Monoclinic Cu2Ni4Pd from first principles

Cu2Ni4Pd was derived from Pt2Pd5 (C2/m) by replacing Pt by Cu, then replacing 80% of the Pd by Ni in an ordered pattern.

Structure relaxed by r2SCAN in the program VASP. Also run on that structure: BEEF-vdW (VASP). Relaxed separately: PBEsol (VASP) and the machine-learned potential MACE-MPA-0.

Computing times, on virtual CPUs of a shared Intel Xeon server
Method | k-points | One run
r2SCAN (VASP) | 12×12×7 | not given
PBEsol (VASP) | 12×12×7 | not given
BEEF-vdW (VASP) | 12×12×7 | not given
MACE-MPA-0 | n/a | under 1 s on 1 CPU
PBEsol+DMFT (w2dynamics) | 10×10×6 | 20 min on 16 CPUs
One run is the wall time to compute the 7-atom cell from scratch, at fixed geometry with those k-points, plus any analysis of its bands, orbitals and charges, which differs between methods. DMFT's k-points and times are for primitive cells, which can have fewer atoms, and one run covers its bands and all the iterations of its loop.

r2SCAN tends to overstate a metal's moments. BEEF-vdW is a GGA with nonlocal correlation for dispersion forces, fitted with surface chemistry in mind. The density of states is a broadened average over interpolated bands, and can be 20% or more from the value at the Fermi level itself. Bulk Cu2Ni4Pd was computed with parallel spins. At its relaxed geometry under PBEsol, one antiparallel start ends about 25 meV per magnetic atom higher, and no other order was tried. That test may not hold for r2SCAN, which finds much larger moments.

Monoclinic, Cm (No. 8), with a = 8.040 Å, b = 3.590 Å, c = 5.622 Å, β = 97.9°
Ni 2a (0.001, 0, 0.007), 2a (0.140, 0, 0.419), 2a (0.570, 0, 0.717), 2a (0.436, 0, 0.283)
Pd 2a (0.856, 0, 0.572)
Cu 2a (0.714, 0, 0.136), 2a (0.283, 0, 0.866)

Property | r2SCAN | PBEsol | MACE-MPA-0 | BEEF-vdW
Formation energy (eV/atom) | 0.043 | 0.033 | 0.032 | n/a
Spin moment per atom (μB) | 0.38 | 0.31 | n/a | 0.31
Volume per atom (Å³) | 11.48 | 11.29 | 11.92 | n/a
Bulk modulus (GPa) | n/a | n/a | 166 | n/a
Density of states within 0.4 eV of E_F (states/eV per atom) | 1.00 | 1.37 | n/a | 1.30

It has no band gap in r2SCAN, and the states at the Fermi level are mainly Ni d. Dynamical mean-field theory (PBEsol+DMFT in w2dynamics; U = 8.5 eV and J = 0.93 eV on Ni d; U = 5.1 eV and J = 0.7 eV on Pd d) describes the paramagnet at 600 K. Such results depend on U and J. The paramagnet is a Fermi liquid. It has a mass enhancement of 2.5 and no large unscreened d moment.

At 0 K, MACE-MPA-0 finds no imaginary vibration in a supercell of 56 atoms. In r2SCAN it is unstable against its elements.